Relaxed structures: Sr2AlO4

Films of Sr2AlO4 were cut with (001) or (100) faces. Each has the bulk's composition, and bare surfaces. Indices refer to the conventional cell of the ordered crystal (I4/mmm). The in-plane lattice was held at the bulk's, and all atoms relaxed.

The (100) surface of Sr2AlO4 (I4/mmm), 9.4 Å film, relaxed in r2SCAN:
35
Lattice="12.5228 0 0 0 3.7854 0 0 0 20.5415" pbc="T T F"
O 6.261 0 6.347
O 0 0 6.404
O 4.418 1.893 6.532
O 8.105 1.893 6.532
Sr 1.813 1.893 6.618
Al 6.261 1.893 6.58
Sr 10.71 1.893 6.618
Al 0 0 8.346
O 1.983 0 8.31
O 10.54 0 8.31
Sr 4.478 0 8.387
Sr 8.044 0 8.387
O 0 1.893 8.365
O 6.261 1.893 8.404
O 0 0 10.271
O 6.261 0 10.271
Sr 1.787 1.893 10.271
O 4.308 1.893 10.271
Al 6.261 1.893 10.271
O 8.215 1.893 10.271
Sr 10.736 1.893 10.271
O 6.261 1.893 12.137
Al 0 0 12.195
O 1.983 0 12.231
Sr 4.478 0 12.155
Sr 8.044 0 12.155
O 10.54 0 12.231
O 0 1.893 12.177
Sr 1.813 1.893 13.924
Sr 10.71 1.893 13.924
O 4.418 1.893 14.01
Al 6.261 1.893 13.961
O 8.105 1.893 14.01
O 0 0 14.138
O 6.261 0 14.195

The (100) surface of Sr2AlO4 (I4/mmm), 9.4 Å film, relaxed in PBEsol:
35
Lattice="12.4481 0 0 0 3.7708 0 0 0 20.5415" pbc="T T F"
O 0 0 6.408
O 6.224 0 6.354
Sr 1.799 1.885 6.64
O 4.37 1.885 6.562
Al 6.224 1.885 6.581
O 8.078 1.885 6.562
Sr 10.649 1.885 6.64
O 1.981 0 8.316
O 10.467 0 8.316
Al 0 0 8.351
Sr 4.453 0 8.39
Sr 7.995 0 8.39
O 0 1.885 8.373
O 6.224 1.885 8.409
O 0 0 10.271
O 6.224 0 10.271
Sr 1.776 1.885 10.271
O 4.268 1.885 10.271
Al 6.224 1.885 10.271
O 8.18 1.885 10.271
Sr 10.673 1.885 10.271
O 6.224 1.885 12.133
Al 0 0 12.191
O 1.981 0 12.225
Sr 4.453 0 12.152
Sr 7.995 0 12.152
O 10.467 0 12.225
O 0 1.885 12.169
Sr 1.799 1.885 13.902
Sr 10.649 1.885 13.902
O 4.37 1.885 13.979
Al 6.224 1.885 13.96
O 8.078 1.885 13.979
O 0 0 14.134
O 6.224 0 14.188
